Relaxed structures: BaPb2Te3

In BaPb2Te3, a fraction x of the Pb atoms was replaced by Sn. Every composition used one cell of 12 atoms with 4 of these sites, and the atoms and the lattice relaxed.

BaPb2Te3 (C2/m), relaxed in r2SCAN (VASP):
{"group": "C2/m", "cell": {"a": 8.221, "b": 4.747, "c": 11.644, "beta": 90.0}, "sites": [["Ba", "2a", 0, 0, 0], ["Pb", "4i", 0.1666, 0.5, 0.6581], ["Te", "2c", 0, 0, 0.5], ["Te", "4i", 0.1667, 0.5, 0.1833]]}

BaPb2Te3 (C2/m), relaxed in PBEsol (VASP):
{"group": "C2/m", "cell": {"a": 8.089, "b": 4.671, "c": 11.49, "beta": 90.01}, "sites": [["Ba", "2a", 0, 0, 0], ["Pb", "4i", 0.1665, 0.5, 0.6582], ["Te", "2c", 0, 0, 0.5], ["Te", "4i", 0.1667, 0.5, 0.1832]]}

Ba2SnPb3Te6 (Cm), relaxed in PBEsol (VASP):
{"group": "Cm", "cell": {"a": 24.316, "b": 4.65, "c": 8.054, "beta": 109.34}, "sites": [["Ba", "2a", 0.0017, 0.5, 0.5013], ["Ba", "2a", 0.4991, 0.5, 0.9993], ["Pb", "2a", 0.1706, 0, 0.8373], ["Pb", "2a", 0.3276, 0.5, 0.1619], ["Pb", "2a", 0.3293, 0, 0.6622], ["Sn", "2a", 0.1715, 0.5, 0.3382], ["Te", "2a", 0.0924, 0.5, 0.9312], ["Te", "2a", 0.0938, 0, 0.4213], ["Te", "2a", 0.2481, 0, 0.2523], ["Te", "2a", 0.2492, 0.5, 0.7448], ["Te", "2a", 0.4078, 0, 0.0772], ["Te", "2a", 0.409, 0.5, 0.5729]]}

BaSnPbTe3 (C2/m), relaxed in PBEsol (VASP):
{"group": "C2/m", "cell": {"a": 24.267, "b": 4.63, "c": 8.019, "beta": 109.28}, "sites": [["Ba", "4i", 0.2473, 0.5, 0.7466], ["Pb", "4i", 0.0795, 0, 0.7468], ["Sn", "4i", 0.0771, 0.5, 0.2429], ["Te", "2a", 0, 0, 0], ["Te", "2d", 0, 0.5, 0.5], ["Te", "4i", 0.1556, 0, 0.4801], ["Te", "4i", 0.1582, 0.5, 0.0002]]}

Ba2Sn3PbTe6 (Cm), relaxed in PBEsol (VASP):
{"group": "Cm", "cell": {"a": 24.23, "b": 4.609, "c": 7.984, "beta": 109.23}, "sites": [["Ba", "2a", 0.0018, 0.5, 0.502], ["Ba", "2a", 0.4989, 0.5, 0.9985], ["Pb", "2a", 0.3283, 0, 0.9948], ["Sn", "2a", 0.1713, 0, 0.504], ["Sn", "2a", 0.1724, 0.5, 0.0072], ["Sn", "2a", 0.3269, 0.5, 0.4939], ["Te", "2a", 0.0939, 0.5, 0.2574], ["Te", "2a", 0.0952, 0, 0.7651], ["Te", "2a", 0.2482, 0.5, 0.7437], ["Te", "2a", 0.2492, 0, 0.2534], ["Te", "2a", 0.4061, 0, 0.7331], ["Te", "2a", 0.4077, 0.5, 0.2467]]}

BaSn2Te3 (C2/m), relaxed in r2SCAN (VASP):
{"group": "C2/m", "cell": {"a": 8.079, "b": 4.665, "c": 11.553, "beta": 90.0}, "sites": [["Ba", "2a", 0, 0, 0], ["Sn", "4i", 0.1666, 0.5, 0.6546], ["Te", "2c", 0, 0, 0.5], ["Te", "4i", 0.1669, 0.5, 0.1892]]}

BaSn2Te3 (C2/m), relaxed in PBEsol (VASP):
{"group": "C2/m", "cell": {"a": 7.947, "b": 4.588, "c": 11.426, "beta": 90.0}, "sites": [["Ba", "2a", 0, 0, 0], ["Sn", "4i", 0.1665, 0.5, 0.6548], ["Te", "2c", 0, 0, 0.5], ["Te", "4i", 0.1669, 0.5, 0.1891]]}
